Relaxed structures: Cd8S7Se

One point defect at a time was put into Cd8S7Se: S vacancy (site 1 of 5); S-on-Cd antisite (site 5 of 6); Cd interstitial. The perfect cell has 32 atoms. Its lattice was held, and the atoms relaxed.

Cd8S7Se (Pmm2), relaxed in r2SCAN+D3(BJ)-ATM:
{"group": "Pmm2", "cell": {"a": 4.163, "b": 8.329, "c": 11.762}, "sites": [["Cd", "1c", 0.5, 0, 0.2597], ["Cd", "1c", 0.5, 0, 0.7496], ["Cd", "1d", 0.5, 0.5, 0.2499], ["Cd", "1d", 0.5, 0.5, 0.7471], ["Cd", "2g", 0, 0.2504, 0.5017], ["Cd", "2g", 0, 0.2573, 0.9953], ["S", "1a", 0, 0, 0.6252], ["S", "1b", 0, 0.5, 0.1255], ["S", "1b", 0, 0.5, 0.6248], ["S", "2h", 0.5, 0.2519, 0.8718], ["S", "2h", 0.5, 0.2536, 0.3782], ["Se", "1a", 0, 0, 0.1244]]}

A neutral S vacancy (site 1 of 5) in Cd8S7Se (Pmm2), 32-atom cell, relaxed in r2SCAN:
{"group": "Amm2", "cell": {"a": 8.361, "b": 8.359, "c": 23.619}, "sites": [["Cd", "4c", 0.217, 0, 0.7617], ["Cd", "4c", 0.2493, 0, 0.2506], ["Cd", "4c", 0.2517, 0, 0.4931], ["Cd", "4c", 0.2593, 0, 0.9988], ["Cd", "4d", 0, 0.2213, 0.8651], ["Cd", "4d", 0, 0.2479, 0.6307], ["Cd", "4e", 0.5, 0.2403, 0.6278], ["Cd", "4e", 0.5, 0.2468, 0.8726], ["S", "2a", 0, 0, 0.3135], ["S", "2b", 0.5, 0, 0.0665], ["S", "2b", 0.5, 0, 0.3124], ["S", "2b", 0.5, 0, 0.5589], ["S", "2b", 0.5, 0, 0.8101], ["S", "8f", 0.2454, 0.2435, 0.9325], ["S", "8f", 0.2497, 0.241, 0.6927], ["Se", "2a", 0, 0, 0.0636], ["Se", "2a", 0, 0, 0.561]]}

A neutral S vacancy (site 1 of 5) in Cd8S7Se (Pmm2), 32-atom cell, relaxed in PBEsol:
{"group": "Amm2", "cell": {"a": 8.286, "b": 8.283, "c": 23.405}, "sites": [["Cd", "4c", 0.2166, 0, 0.7619], ["Cd", "4c", 0.2493, 0, 0.2506], ["Cd", "4c", 0.2517, 0, 0.493], ["Cd", "4c", 0.2596, 0, 0.9987], ["Cd", "4d", 0, 0.2205, 0.8648], ["Cd", "4d", 0, 0.248, 0.6309], ["Cd", "4e", 0.5, 0.2402, 0.6277], ["Cd", "4e", 0.5, 0.2468, 0.8727], ["S", "2a", 0, 0, 0.3134], ["S", "2b", 0.5, 0, 0.0666], ["S", "2b", 0.5, 0, 0.3124], ["S", "2b", 0.5, 0, 0.5587], ["S", "2b", 0.5, 0, 0.8101], ["S", "8f", 0.2451, 0.2434, 0.9324], ["S", "8f", 0.2499, 0.2408, 0.6929], ["Se", "2a", 0, 0, 0.0636], ["Se", "2a", 0, 0, 0.5611]]}

A neutral S vacancy (site 1 of 5) in Cd8S7Se (Pmm2), 32-atom cell, relaxed in r2SCAN+D3(BJ)-ATM:
{"group": "Amm2", "cell": {"a": 8.329, "b": 8.327, "c": 23.525}, "sites": [["Cd", "4c", 0.2141, 0, 0.2375], ["Cd", "4c", 0.2491, 0, 0.7495], ["Cd", "4c", 0.2513, 0, 0.5074], ["Cd", "4c", 0.2598, 0, 0.001], ["Cd", "4d", 0, 0.2188, 0.1356], ["Cd", "4d", 0, 0.2477, 0.3692], ["Cd", "4e", 0.5, 0.2392, 0.372], ["Cd", "4e", 0.5, 0.2464, 0.1275], ["S", "2a", 0, 0, 0.6862], ["S", "2b", 0.5, 0, 0.1904], ["S", "2b", 0.5, 0, 0.4415], ["S", "2b", 0.5, 0, 0.6876], ["S", "2b", 0.5, 0, 0.9329], ["S", "8f", 0.2447, 0.2429, 0.0678], ["S", "8f", 0.2495, 0.2401, 0.3069], ["Se", "2a", 0, 0, 0.4392], ["Se", "2a", 0, 0, 0.9363]]}

A neutral S-on-Cd antisite (site 5 of 6) in Cd8S7Se (Pmm2), 32-atom cell, relaxed in r2SCAN:
32
Lattice="8.3586 0 0 0 8.3614 0 -4.1793 0 11.8093" pbc="T T T"
Cd 4.327 6.365 0.025
S 0.108 4.148 1.332
S 4.189 4.281 1.46
Se -0.195 8.315 1.5
Se 4.177 0.23 1.712
Cd 6.39 4.23 2.719
Cd 2.078 4.212 2.943
Cd 1.842 8.35 3.057
S 5.54 0.167 3.578
S 5.963 2.102 4.327
S 1.975 2.142 4.445
S 2.134 6.248 4.461
S 6.339 5.831 4.589
Cd -0.128 2.047 5.851
Cd 0.053 6.155 5.916
Cd 4.249 6.268 5.878
Cd 3.974 2.167 6.024
S -0.005 8.317 7.295
S 4.198 0.007 7.362
S 0.009 4.069 7.398
S 4.179 4.224 7.472
Cd -2.058 0.007 8.812
Cd 2.075 8.356 8.793
Cd -2.055 4.203 8.874
Cd 2.076 4.171 8.878
S -1.967 2.08 10.3
S 2.183 2.065 10.29
S -1.932 6.314 10.322
S 2.147 6.29 10.295
Cd 0.132 2.293 11.712
Cd -4.054 6.301 11.731
Cd -4.049 1.986 11.763

A neutral S-on-Cd antisite (site 5 of 6) in Cd8S7Se (Pmm2), 32-atom cell, relaxed in PBEsol:
32
Lattice="8.2834 0 0 0 8.2861 0 -4.1417 0 11.7027" pbc="T T T"
Cd 4.289 6.276 0.026
S 0.095 4.114 1.334
S 4.154 4.213 1.459
Se -0.221 8.248 1.491
Se 4.155 0.179 1.683
Cd 6.327 4.176 2.733
Cd 2.059 4.164 2.919
Cd 1.841 8.273 2.994
S 5.553 0.142 3.559
S 5.959 2.113 4.338
S 1.981 2.107 4.398
S 2.096 6.195 4.412
S 6.245 5.922 4.478
Cd -0.102 2.027 5.799
Cd 0.025 6.129 5.843
Cd 4.176 6.207 5.837
Cd 3.958 2.13 5.966
S -0.002 8.247 7.243
S 4.159 0 7.305
S -0.01 4.06 7.3
S 4.141 4.183 7.394
Cd -2.04 0.003 8.743
Cd 2.058 8.28 8.729
Cd 2.04 4.139 8.775
Cd -2.039 4.163 8.795
S -1.953 2.064 10.209
S 2.159 2.059 10.19
S -1.919 6.248 10.234
S 2.131 6.223 10.2
Cd 0.13 2.233 11.622
Cd -4.02 6.244 11.632
Cd -4.019 1.978 11.654

A neutral S-on-Cd antisite (site 5 of 6) in Cd8S7Se (Pmm2), 32-atom cell, relaxed in r2SCAN+D3(BJ)-ATM:
32
Lattice="8.3269 0 0 0 8.3292 0 -4.1634 0 11.7625" pbc="T T T"
Cd 4.32 6.354 0.036
S 0.117 4.128 1.316
S 4.177 4.266 1.452
Se -0.224 8.277 1.507
Se 4.154 0.231 1.711
Cd 6.376 4.208 2.697
Cd 2.076 4.192 2.929
Cd 1.819 8.316 3.046
S 5.509 0.161 3.575
S 5.936 2.101 4.308
S 1.963 2.134 4.428
S 2.13 6.222 4.442
S 6.321 5.808 4.56
Cd -0.146 2.041 5.816
Cd 0.057 6.127 5.893
Cd 4.239 6.248 5.85
Cd 3.954 2.167 6.004
S 4.185 0.011 7.33
S -0.005 8.286 7.258
S 0.006 4.049 7.37
S 4.166 4.217 7.446
Cd -2.048 0.005 8.774
Cd -2.047 4.188 8.849
Cd 2.065 4.156 8.844
Cd 2.065 8.323 8.751
S 2.182 2.054 10.247
S -1.955 2.066 10.263
S -1.916 6.295 10.288
S 2.141 6.268 10.253
Cd -4.03 1.963 11.719
Cd 0.14 2.283 11.666
Cd -4.036 6.281 11.683

A neutral Cd interstitial in Cd8S7Se (Pmm2), 32-atom cell, relaxed in r2SCAN:
33
Lattice="8.3586 0 0 0 8.3614 0 -4.1793 0 11.8093" pbc="T T T"
S 0.123 4.033 1.418
S 4.057 4.033 1.418
Se 0.036 0.024 1.511
Se 4.143 0.024 1.511
Cd 6.269 6.501 1.481
Cd 6.269 4.188 2.877
Cd 2.09 4.07 2.971
Cd 2.09 8.3 3.147
Cd 6.269 0.25 3.315
S 2.09 2.063 4.518
S 2.09 6.156 4.468
S 6.269 2.341 4.585
S 6.269 6.376 4.604
Cd 0.032 6.279 5.949
Cd 4.148 6.279 5.949
Cd 0.046 2.142 5.983
Cd 4.133 2.142 5.983
S 0.037 0.028 7.361
S 4.143 0.028 7.361
S 0.034 4.211 7.41
S 4.146 4.211 7.41
Cd -2.09 0.007 8.707
Cd 2.09 0.021 8.85
Cd -2.09 4.135 8.751
Cd 2.09 4.169 8.879
S -2.09 2.056 10.174
S -2.09 6.265 10.162
S 2.09 2.088 10.313
S 2.09 6.283 10.258
Cd -4.12 2.071 11.677
Cd -0.059 2.071 11.677
Cd -4.034 6.083 11.683
Cd -0.146 6.083 11.683

A neutral Cd interstitial in Cd8S7Se (Pmm2), 32-atom cell, relaxed in PBEsol:
33
Lattice="8.2834 0 0 0 8.2861 0 -4.1417 0 11.7027" pbc="T T T"
S 0.092 4.039 1.427
S 4.05 4.039 1.427
Se 0.039 0.032 1.483
Se 4.103 0.032 1.483
Cd 6.213 6.388 1.462
Cd 2.071 4.05 2.94
Cd 6.213 4.102 2.916
Cd 2.071 8.232 3.111
Cd 6.213 0.219 3.243
S 2.071 6.111 4.429
S 2.071 2.053 4.465
S 6.213 6.275 4.532
S 6.213 2.257 4.564
Cd 0.059 2.106 5.934
Cd 4.083 2.106 5.934
Cd 0.026 6.219 5.889
Cd 4.115 6.219 5.889
S 0.034 0.014 7.301
S 4.108 0.014 7.301
S 0.034 4.167 7.333
S 4.108 4.167 7.333
Cd -2.071 0.03 8.643
Cd -2.071 4.089 8.661
Cd 2.071 0.018 8.777
Cd 2.071 4.132 8.792
S -2.071 2.054 10.105
S -2.071 6.207 10.05
S 2.071 2.074 10.219
S 2.071 6.221 10.169
Cd -4.093 2.089 11.585
Cd -0.049 2.089 11.585
Cd -3.987 6.068 11.566
Cd -0.154 6.068 11.566

A neutral Cd interstitial in Cd8S7Se (Pmm2), 32-atom cell, relaxed in r2SCAN+D3(BJ)-ATM:
33
Lattice="8.3269 0 0 0 8.3292 0 -4.1634 0 11.7625" pbc="T T T"
S 0.122 4.013 1.409
S 4.041 4.013 1.409
Se 0.037 0.026 1.507
Se 4.127 0.026 1.507
Cd 6.245 6.479 1.48
Cd 6.245 4.17 2.862
Cd 2.082 4.047 2.957
Cd 2.082 8.263 3.138
Cd 6.245 0.257 3.306
S 2.082 6.123 4.447
S 2.082 2.052 4.5
S 6.245 2.341 4.574
S 6.245 6.353 4.585
Cd 0.033 6.253 5.922
Cd 4.13 6.253 5.922
Cd 0.048 2.137 5.962
Cd 4.116 2.137 5.962
S 0.04 0.027 7.328
S 4.123 0.027 7.328
S 0.037 4.198 7.384
S 4.127 4.198 7.384
Cd -2.082 0.004 8.663
Cd -2.082 4.122 8.716
Cd 2.082 0.021 8.815
Cd 2.082 4.157 8.853
S -2.082 2.045 10.126
S -2.082 6.244 10.119
S 2.082 6.264 10.224
S 2.082 2.079 10.274
Cd -4.101 2.059 11.625
Cd -0.062 2.059 11.625
Cd -4.016 6.061 11.64
Cd -0.148 6.061 11.64
